Relaxed structures: Zn5SeTe4

Films of Zn5SeTe4 with (100) faces were cut to different thicknesses. Each has the bulk's composition, and bare surfaces. Indices refer to the conventional cell of the ordered crystal (Imm2). On the cubic axes of the simpler crystal in which Se and Te aren't told apart, (100) is of the type {110}. The in-plane lattice was held at the bulk's, and all atoms relaxed.

The (100) surface of Zn5SeTe4 (Imm2), 4.2 Å film, relaxed in PBEsol (GPAW):
20
Lattice="5.9551 0 0 0 21.1226 0 0 0 15.1187" pbc="T T F"
Te 1.259 8.429 6.114
Te 1.259 12.693 6.114
Te 1.276 4.13 6.276
Te 1.276 16.993 6.276
Se 1.265 0 6.606
Zn 0.15 10.561 7.054
Zn 0.23 6.311 7.181
Zn 0.23 14.812 7.181
Zn 0.25 2.031 7.387
Zn 0.25 19.092 7.387
Zn 3.227 8.53 7.732
Zn 3.227 12.592 7.732
Zn 3.207 4.251 7.938
Zn 3.207 16.872 7.938
Zn 3.128 0 8.065
Se 4.242 10.561 8.513
Te 4.253 6.431 8.843
Te 4.253 14.691 8.843
Te 4.236 2.132 9.005
Te 4.236 18.991 9.005

The (100) surface of Zn5SeTe4 (Imm2), 6.4 Å film, relaxed in PBEsol (GPAW):
30
Lattice="5.9551 0 0 0 21.1226 0 0 0 17.2375" pbc="T T F"
Te 1.507 4.158 6.279
Te 1.463 8.493 6.322
Te 1.463 12.63 6.322
Te 1.507 16.965 6.279
Se 1.461 0 6.465
Zn 0.284 2.01 6.975
Zn 0.277 6.303 6.954
Zn 0.12 10.561 7.04
Zn 0.277 14.819 6.954
Zn 0.284 19.112 6.975
Zn 2.619 0 8.619
Te 4.253 2.079 8.619
Zn 2.715 4.225 8.619
Te 4.261 6.365 8.619
Zn 2.752 8.551 8.619
Se 4.243 10.561 8.619
Zn 2.752 12.572 8.619
Te 4.261 14.757 8.619
Zn 2.715 16.898 8.619
Te 4.253 19.044 8.619
Zn 0.12 10.561 10.197
Zn 0.284 2.01 10.262
Zn 0.277 6.303 10.283
Zn 0.277 14.819 10.283
Zn 0.284 19.112 10.262
Se 1.461 0 10.773
Te 1.463 8.493 10.915
Te 1.463 12.63 10.915
Te 1.507 4.158 10.958
Te 1.507 16.965 10.958

The (100) surface of Zn5SeTe4 (Imm2), 8.5 Å film, relaxed in PBEsol (GPAW):
40
Lattice="5.9551 0 0 0 21.1226 0 0 0 19.3562" pbc="T T F"
Te 1.501 4.136 6.235
Te 1.456 8.491 6.235
Te 1.456 12.632 6.235
Te 1.501 16.987 6.235
Se 1.48 0 6.521
Zn 0.348 6.299 7.009
Zn 0.348 14.824 7.009
Zn 0.332 2.011 7.099
Zn 0.19 10.561 7.101
Zn 0.332 19.112 7.099
Zn 2.867 8.55 8.422
Zn 2.867 12.573 8.422
Zn 2.826 4.226 8.475
Zn 2.826 16.896 8.475
Zn 2.706 0 8.606
Te 4.323 2.076 8.746
Te 4.337 6.369 8.665
Se 4.308 10.561 8.653
Te 4.337 14.753 8.665
Te 4.323 19.046 8.746
Te 1.346 8.485 10.61
Te 1.346 12.637 10.61
Se 1.33 0 10.703
Te 1.36 4.192 10.691
Te 1.36 16.931 10.691
Zn 5.683 10.561 10.751
Zn 5.844 2.012 10.934
Zn 5.803 6.335 10.882
Zn 5.803 14.787 10.882
Zn 5.844 19.111 10.934
Zn 3.167 0 12.256
Zn 3.326 4.262 12.347
Zn 3.31 8.55 12.258
Zn 3.31 12.572 12.258
Zn 3.326 16.86 12.347
Se 4.457 10.561 12.835
Te 4.433 2.071 13.121
Te 4.478 6.425 13.122
Te 4.478 14.697 13.122
Te 4.433 19.052 13.121
